Relaxed structures: SnGe

In SnGe, every Sn atom was replaced by Si, Ta or Pb. Each began in the structure of SnGe, and the atoms and the lattice relaxed within its symmetry.

TaGe (P63/mmc), unstable to distortion according to a learned potential, relaxed in PBEsol (our DFT code):
{"group": "P6_3/mmc", "cell": {"a": 4.428, "c": 5.057}, "sites": [["Ge", "2d", "1/3", "2/3", 0.75], ["Ta", "2c", "1/3", "2/3", 0.25]]}

PbGe (P63mc), relaxed in PBEsol (our DFT code):
{"group": "P6_3mc", "cell": {"a": 4.453, "c": 7.338}, "sites": [["Ge", "2b", "1/3", "2/3", 0.9371], ["Pb", "2b", "1/3", "2/3", 0.5629]]}

PbGe (P63mc), relaxed in PBE (GPAW):
{"group": "P6_3mc", "cell": {"a": 4.528, "c": 7.453}, "sites": [["Ge", "2b", "1/3", "2/3", 0.9374], ["Pb", "2b", "1/3", "2/3", 0.5626]]}

PbGe (P63mc), held on the lattice of SnGe, relaxed in PBEsol (our DFT code):
{"group": "P6_3mc", "cell": {"a": 4.311, "c": 7.091}, "sites": [["Ge", "2b", "1/3", "2/3", 0.9371], ["Pb", "2b", "1/3", "2/3", 0.5629]]}

PbGe (P63mc), held on the lattice of SnGe, relaxed in PBE (GPAW):
{"group": "P6_3mc", "cell": {"a": 4.376, "c": 7.199}, "sites": [["Ge", "2b", "1/3", "2/3", 0.9372], ["Pb", "2b", "1/3", "2/3", 0.5628]]}
